Computed properties of Na2PbGeS4 (I-42m)

Na2PbGeS4 was derived from Li2PbGeSe4 (Cm) by replacing Se by S, then replacing Li by Na.

HSE06: hybrid DFT, gave the structure
r2SCAN: meta-GGA DFT, relaxed for itself
r2SCAN+rVV10+SOC: meta-GGA DFT, relaxed for itself

Computing times, on virtual CPUs of a shared AMD EPYC server
Method | k-points | One run
HSE06 | 6×6×6 | 83 s on 4 CPUs
r2SCAN | 6×6×6 | 66 s on 1 CPU
r2SCAN+rVV10+SOC | 6×6×6 | 63 s on 2 CPUs
PBE0 | 3×3×3 | 56 s on 1 CPU
One run is the wall time to compute the 8-atom cell from scratch, at fixed geometry with those k-points, plus any analysis of its bands, orbitals and charges, which differs between methods. Semilocal runs correct the energies, forces and stresses of PBE0 for a coarse k-mesh, and a single run's time leaves them out.

A machine-learned potential finds that this structure, once disturbed, distorts and gains at least 14 meV per atom. The formation energy's elemental references include the S8 molecule.

The crystal is tetragonal (I-42m). Its primitive cell in extended XYZ format, in Å:
8
Lattice="3.6716 0 5.1505 3.6716 0 -5.1505 -3.6716 5.1505 0" pbc="T T T"
Na 0.007 5.144 2.575
Na 0.007 5.144 -2.575
Ge 1.843 2.568 0
S 0.552 0.763 0
S 0.552 4.374 0
S 3.134 2.568 1.806
S 3.134 2.568 -1.806
Pb -1.828 2.568 0

At 0 K, HSE06 finds no imaginary vibration at the zone centre, though PBEsol in a DFT program finds a vibration that is very soft or unstable.

Band gap (eV): HSE06 gives 3.15, r2SCAN gives 2.71, r2SCAN+rVV10+SOC gives 1.94
Formation energy (eV/atom): HSE06 gives −0.806, r2SCAN gives −0.892, r2SCAN+rVV10+SOC gives −0.897
Volume per atom (Å³): HSE06 gives 24.35, r2SCAN gives 24.17, r2SCAN+rVV10+SOC gives 23.69
Harmonic-mean electron mass (m_e): r2SCAN+rVV10+SOC gives 1.399
Harmonic-mean hole mass (m_e): r2SCAN gives 1.00, r2SCAN+rVV10+SOC gives 0.96

In HSE06 the gap is indirect.